Crystal record: Sn6Ge8SiC5 (Pm)

This crystal was modelled from Sn3Ge4Si3 (R3m; itself made from Ge by substitution) by replacing 83.3% of the Si by C in an ordered pattern.

Method
GPAW relaxed the cell in PBEsol, with GPAW's PBE PAW data sets, plane waves to 550 eV, Gaussian smearing of 0.1 eV.

Computing times, on virtual CPUs of a shared server
Method | k-points | One run
PBEsol (GPAW) | 8×5×2 | 4 min on 8 CPUs
One run is the wall time to compute the 20-atom cell from scratch, at fixed geometry with those k-points, plus any analysis of its bands, orbitals and charges, which differs between methods.

The formation energy's elemental references include diamond-cubic C.

Structure
The crystal is monoclinic (Pm). Its primitive cell in POSCAR format:
Sn6Ge8SiC5
1.0
-3.2571 0 -1.8805
-3.3449 -0.0034 5.7936
1.1191 15.8193 -1.9383
C Si Ge Sn
5 1 8 6
Direct
0 0.0038 0.9898
0.5 0.4932 0.9944
0 0.1299 0.4507
0.5 0.6958 0.4449
0.5 0.1058 0.806
0 0.6033 0.7924
0.5 0.9004 0.1966
0 0.3988 0.2062
0 0.7528 0.2554
0.5 0.245 0.2627
0 0.821 0.4101
0.5 0.283 0.4195
0.5 0.0526 0.68
0 0.5379 0.646
0.5 0.8446 0.0298
0 0.3448 0.0388
0 0.1707 0.5887
0.5 0.7128 0.5803
0 0.9756 0.8516
0.5 0.4284 0.8561

Properties
Property | PBEsol
Formation energy (eV/atom) | 0.633
Volume per atom (Å³) | 19.90

It has no band gap in PBEsol. The machine-learned potential SevenNet-0 has no result, as it relaxes the crystal to another structure.

Stability
In PBEsol it is unstable against its elements.